Relaxed structures: HgZnTe2

One point defect at a time was put into HgZnTe2: Te vacancy (site 1 of 2); Hg vacancy; Zn-on-Hg antisite. The perfect cell has 32 atoms. Its lattice was held, and the atoms relaxed.

HgZnTe2 (Pna21), relaxed in r2SCAN:
{"group": "Pna2_1", "cell": {"a": 7.723, "b": 8.951, "c": 7.357}, "sites": [["Hg", "4a", 0.0866, 0.1242, 0.9997], ["Te", "4a", 0.0712, 0.6137, 0.6415], ["Te", "4a", 0.0946, 0.1363, 0.6139], ["Zn", "4a", 0.0793, 0.6256, 0.0023]]}

A neutral Te vacancy (site 1 of 2) in HgZnTe2 (Pna21), 32-atom cell, relaxed in r2SCAN:
31
Lattice="-7.723 0 -7.3568 7.723 0 -7.3568 0 -8.9515 -7.3568" pbc="T T T"
Zn -0.613 -5.842 -18.535
Te 0.856 -7.774 -17.589
Hg 4.684 -5.811 -14.993
Hg 0.814 -7.813 -14.737
Hg -3.247 -5.422 -14.675
Zn 0.768 -3.314 -14.116
Te 3.331 -3.307 -13.994
Te -0.666 -1.182 -13.877
Te 3.435 -7.95 -13.668
Te -4.263 -7.924 -13.696
Te -0.505 -5.521 -13.691
Hg 3.244 -3.383 -11.182
Zn 3.447 -7.859 -10.978
Zn -4.279 -7.786 -11.022
Zn -0.637 -5.596 -10.992
Hg -0.801 -1.107 -10.954
Te -3.184 -5.507 -10.358
Hg -6.799 -3.565 -10.416
Te 0.868 -7.662 -10.18
Te 4.705 -5.647 -10.18
Te -3.441 -1.21 -10.102
Te 0.638 -3.441 -10.042
Te 4.491 -1.074 -10.001
Zn -3.171 -1.062 -7.511
Zn 0.869 -3.344 -7.398
Hg 0.818 -7.837 -7.311
Zn 4.491 -1.23 -7.322
Te -0.635 -1.228 -6.632
Te -0.465 -5.462 -6.4
Te 3.188 -3.221 -6.247
Hg -0.768 -0.688 -3.901

A neutral Te vacancy (site 1 of 2) in HgZnTe2 (Pna21), 32-atom cell, relaxed in PBEsol:
31
Lattice="-7.6583 0 -7.2881 7.6583 0 -7.2881 0 -8.8727 -7.2881" pbc="T T T"
Zn -0.568 -5.719 -18.357
Te 0.844 -7.693 -17.411
Hg 4.587 -5.698 -14.835
Hg 0.803 -7.76 -14.583
Hg -3.208 -5.401 -14.523
Zn 0.751 -3.287 -13.912
Te 3.305 -3.267 -13.826
Te -0.673 -1.16 -13.719
Te -4.241 -7.861 -13.557
Te 3.404 -7.868 -13.535
Te -0.513 -5.493 -13.541
Hg 3.23 -3.355 -11.025
Zn 3.423 -7.793 -10.863
Zn -4.242 -7.721 -10.898
Zn -0.66 -5.566 -10.87
Hg -0.783 -1.076 -10.838
Hg -6.64 -3.441 -10.713
Te -3.2 -5.424 -10.267
Te 0.856 -7.612 -10.083
Te 4.68 -5.597 -10.067
Te 0.622 -3.416 -9.958
Te -3.427 -1.235 -10.023
Te 4.475 -1.066 -9.893
Zn -3.151 -1.054 -7.446
Hg 0.803 -7.773 -7.251
Zn 0.854 -3.329 -7.337
Zn 4.445 -1.215 -7.236
Te -0.633 -1.231 -6.576
Te -0.486 -5.423 -6.366
Te 3.154 -3.207 -6.159
Hg -0.694 -0.796 -3.833

A neutral Hg vacancy in HgZnTe2 (Pna21), 32-atom cell, relaxed in r2SCAN:
31
Lattice="-7.723 0 -7.3568 7.723 0 -7.3568 0 -8.9515 -7.3568" pbc="T T T"
Zn -0.622 -5.576 -18.477
Te 0.718 -7.739 -17.574
Hg 0.67 -7.843 -14.752
Hg 4.677 -5.58 -14.654
Zn 0.551 -3.308 -14.679
Hg -3.258 -5.738 -14.648
Te -0.627 -1.056 -13.983
Te 3.129 -3.28 -13.882
Te -4.665 -7.958 -13.723
Te 3.31 -7.937 -13.683
Te -0.572 -5.507 -13.671
Hg -0.699 -1.139 -11.206
Zn -4.457 -7.836 -11.098
Zn 3.149 -7.82 -11.021
Zn -0.566 -5.668 -11
Hg 3.191 -3.374 -11.027
Hg -4.525 -3.349 -11.026
Te -3.127 -5.703 -10.184
Te 4.595 -5.709 -10.184
Te 0.751 -7.69 -9.952
Te -7.192 -3.443 -10.007
Te 0.528 -3.436 -9.99
Te -3.298 -0.996 -9.988
Te 4.431 -1.017 -10.002
Zn 0.567 -3.393 -7.292
Zn -3.298 -1.055 -7.291
Zn 4.553 -1.146 -7.315
Te 3.143 -3.271 -6.523
Te -0.748 -1.206 -6.486
Te -0.41 -5.659 -6.384
Hg -0.574 -0.954 -3.637

A neutral Hg vacancy in HgZnTe2 (Pna21), 32-atom cell, relaxed in PBEsol:
31
Lattice="-7.6583 0 -7.2881 7.6583 0 -7.2881 0 -8.8727 -7.2881" pbc="T T T"
Zn -0.617 -5.531 -18.321
Te 0.712 -7.67 -17.405
Hg 0.662 -7.774 -14.604
Hg -3.236 -5.684 -14.509
Hg 4.638 -5.539 -14.519
Zn 0.549 -3.273 -14.537
Te -0.591 -1.007 -13.864
Te 3.112 -3.258 -13.752
Te -4.683 -7.881 -13.624
Te 3.281 -7.865 -13.554
Te -0.574 -5.46 -13.543
Hg -0.682 -1.117 -11.099
Zn -4.426 -7.765 -11.014
Zn 3.113 -7.752 -10.91
Zn -0.556 -5.627 -10.891
Hg -4.485 -3.319 -10.921
Hg 3.164 -3.347 -10.921
Te -3.102 -5.654 -10.09
Te 4.557 -5.659 -10.086
Te -7.13 -3.414 -9.918
Te 0.524 -3.401 -9.902
Te -3.261 -0.988 -9.9
Te 4.393 -1.006 -9.914
Te 0.741 -7.63 -9.812
Zn 0.559 -3.368 -7.221
Zn 4.532 -1.132 -7.244
Zn -3.277 -1.035 -7.22
Te 3.121 -3.241 -6.462
Te -0.385 -5.651 -6.352
Te -0.744 -1.192 -6.416
Hg -0.574 -0.954 -3.592

A neutral Zn-on-Hg antisite in HgZnTe2 (Pna21), 32-atom cell, relaxed in r2SCAN:
32
Lattice="-7.723 0 -7.3568 7.723 0 -7.3568 0 -8.9515 -7.3568" pbc="T T T"
Zn -0.602 -5.62 -18.422
Te 0.726 -7.731 -17.533
Hg 0.652 -7.843 -14.693
Hg -3.213 -5.609 -14.709
Hg 4.56 -5.626 -14.717
Zn 0.614 -3.339 -14.701
Te 3.146 -3.284 -13.883
Te -0.653 -1.1 -13.946
Te -4.549 -7.939 -13.731
Te 3.293 -7.934 -13.637
Te -0.567 -5.485 -13.65
Zn -4.5 -7.828 -11.058
Hg -0.658 -1.089 -11.101
Zn 3.231 -7.83 -10.971
Zn -0.605 -5.614 -10.983
Hg -4.532 -3.362 -11.042
Hg 3.191 -3.37 -11.035
Te -3.142 -5.709 -10.21
Te 4.606 -5.696 -10.203
Te 0.734 -7.723 -10.041
Te -7.181 -3.47 -10.01
Te 0.539 -3.436 -10.005
Te -3.29 -1.025 -10.001
Te 4.4 -1.005 -10.008
Zn 0.68 -7.833 -7.349
Zn 0.615 -3.363 -7.34
Zn -3.272 -1.119 -7.338
Zn 4.5 -1.088 -7.343
Te 3.151 -3.236 -6.529
Te -0.749 -1.229 -6.488
Te -0.473 -5.609 -6.38
Hg -0.653 -1.08 -3.64

A neutral Zn-on-Hg antisite in HgZnTe2 (Pna21), 32-atom cell, relaxed in PBEsol:
32
Lattice="-7.6583 0 -7.2881 7.6583 0 -7.2881 0 -8.8727 -7.2881" pbc="T T T"
Zn -0.6 -5.571 -18.253
Te 0.718 -7.665 -17.368
Hg 0.648 -7.773 -14.554
Hg -3.188 -5.558 -14.569
Hg 4.523 -5.574 -14.576
Zn 0.611 -3.311 -14.562
Te 3.124 -3.258 -13.751
Te -0.646 -1.091 -13.812
Te -4.512 -7.866 -13.608
Te 3.265 -7.862 -13.514
Te -0.565 -5.44 -13.528
Zn -4.464 -7.758 -10.958
Hg -0.651 -1.079 -10.993
Zn 3.201 -7.76 -10.87
Zn -0.602 -5.567 -10.882
Hg -4.493 -3.333 -10.935
Hg 3.165 -3.34 -10.929
Te -3.118 -5.656 -10.111
Te 4.565 -5.643 -10.104
Te 0.723 -7.66 -9.95
Te -7.118 -3.438 -9.919
Te 0.537 -3.404 -9.917
Te -3.259 -1.018 -9.912
Te 4.365 -0.999 -9.918
Zn 0.671 -7.766 -7.282
Zn 0.61 -3.331 -7.272
Zn -3.24 -1.108 -7.269
Zn 4.466 -1.082 -7.273
Te 3.125 -3.21 -6.465
Te -0.738 -1.213 -6.425
Te -0.473 -5.559 -6.325
Hg -0.65 -1.074 -3.602
